Relaxed structures: Au3Ag

In Au3Ag, every Ag atom was replaced by Cu or Zn. Each began in the structure of Au3Ag, and the atoms and the lattice relaxed within its symmetry.

Au3Ag (Cmmm), relaxed in r2SCAN (our DFT code):
{"group": "Cmmm", "cell": {"a": 5.829, "b": 8.174, "c": 2.929}, "sites": [["Ag", "2a", 0, 0, 0], ["Au", "2b", 0, 0.5, 0], ["Au", "4f", 0.25, 0.25, 0.5]]}

Au3Ag (Cmmm), relaxed in PBEsol (our DFT code):
{"group": "Cmmm", "cell": {"a": 5.765, "b": 8.13, "c": 2.882}, "sites": [["Ag", "2a", 0, 0, 0], ["Au", "2b", 0, 0.5, 0], ["Au", "4f", 0.25, 0.25, 0.5]]}

Au3Ag (Cmmm), relaxed in optB88-vdW (Quantum ESPRESSO):
{"group": "Cmmm", "cell": {"a": 5.872, "b": 8.232, "c": 2.955}, "sites": [["Ag", "2a", 0, 0, 0], ["Au", "2b", 0, 0.5, 0], ["Au", "4f", 0.25, 0.25, 0.5]]}

Au3Ag (Cmmm), relaxed in r2SCAN+D3(BJ)-ATM+SOC (our DFT code):
{"group": "Cmmm", "cell": {"a": 5.791, "b": 8.171, "c": 2.896}, "sites": [["Ag", "2a", 0, 0, 0], ["Au", "2b", 0, 0.5, 0], ["Au", "4f", 0.25, 0.25, 0.5]]}

Au3Cu (Cmmm), relaxed in r2SCAN (our DFT code):
{"group": "Cmmm", "cell": {"a": 5.606, "b": 7.889, "c": 2.938}, "sites": [["Au", "2b", 0, 0.5, 0], ["Au", "4f", 0.25, 0.25, 0.5], ["Cu", "2a", 0, 0, 0]]}

Au3Cu (Cmmm), relaxed in PBEsol (our DFT code):
{"group": "Cmmm", "cell": {"a": 5.57, "b": 7.852, "c": 2.891}, "sites": [["Au", "2b", 0, 0.5, 0], ["Au", "4f", 0.25, 0.25, 0.5], ["Cu", "2a", 0, 0, 0]]}

Au3Cu (Cmmm), relaxed in optB88-vdW (Quantum ESPRESSO):
{"group": "Cmmm", "cell": {"a": 5.668, "b": 7.933, "c": 2.962}, "sites": [["Au", "2b", 0, 0.5, 0], ["Au", "4f", 0.25, 0.25, 0.5], ["Cu", "2a", 0, 0, 0]]}

Au3Cu (Cmmm), relaxed in r2SCAN+D3(BJ)-ATM+SOC (our DFT code):
{"group": "Cmmm", "cell": {"a": 5.581, "b": 7.861, "c": 2.912}, "sites": [["Au", "2b", 0, 0.5, 0], ["Au", "4f", 0.25, 0.25, 0.5], ["Cu", "2a", 0, 0, 0]]}

Au3Zn (Cmmm), relaxed in PBEsol (our DFT code):
{"group": "Cmmm", "cell": {"a": 5.624, "b": 7.489, "c": 3.11}, "sites": [["Au", "2b", 0, 0.5, 0], ["Au", "4f", 0.25, 0.25, 0.5], ["Zn", "2a", 0, 0, 0]]}

Au3Zn (Cmmm), relaxed in optB88-vdW (Quantum ESPRESSO):
{"group": "Cmmm", "cell": {"a": 5.678, "b": 7.442, "c": 3.277}, "sites": [["Au", "2b", 0, 0.5, 0], ["Au", "4f", 0.25, 0.25, 0.5], ["Zn", "2a", 0, 0, 0]]}

Au3Zn (Cmmm), relaxed in r2SCAN+D3(BJ)-ATM+SOC (our DFT code) (doubtful: it relaxed to a cell whose proportions differ from the given one's by over 8%):
{"group": "Cmmm", "cell": {"a": 5.621, "b": 7.128, "c": 3.303}, "sites": [["Au", "2b", 0, 0.5, 0], ["Au", "4f", 0.25, 0.25, 0.5], ["Zn", "2a", 0, 0, 0]]}

Au3Zn (Cmmm), held on the lattice of Au3Ag, relaxed in r2SCAN (our DFT code):
{"group": "Cmmm", "cell": {"a": 5.829, "b": 8.175, "c": 2.929}, "sites": [["Au", "2b", 0, 0.5, 0], ["Au", "4f", 0.25, 0.25, 0.5], ["Zn", "2a", 0, 0, 0]]}

Au3Zn (Cmmm), held on the lattice of Au3Ag, relaxed in PBEsol (our DFT code):
{"group": "Cmmm", "cell": {"a": 5.765, "b": 8.129, "c": 2.883}, "sites": [["Au", "2b", 0, 0.5, 0], ["Au", "4f", 0.25, 0.25, 0.5], ["Zn", "2a", 0, 0, 0]]}

Au3Zn (Cmmm), held on the lattice of Au3Ag, relaxed in optB88-vdW (Quantum ESPRESSO):
{"group": "Cmmm", "cell": {"a": 5.871, "b": 8.233, "c": 2.955}, "sites": [["Au", "2b", 0, 0.5, 0], ["Au", "4f", 0.25, 0.25, 0.5], ["Zn", "2a", 0, 0, 0]]}

Au3Zn (Cmmm), held on the lattice of Au3Ag, relaxed in r2SCAN+D3(BJ)-ATM+SOC (our DFT code):
{"group": "Cmmm", "cell": {"a": 5.791, "b": 8.171, "c": 2.896}, "sites": [["Au", "2b", 0, 0.5, 0], ["Au", "4f", 0.25, 0.25, 0.5], ["Zn", "2a", 0, 0, 0]]}
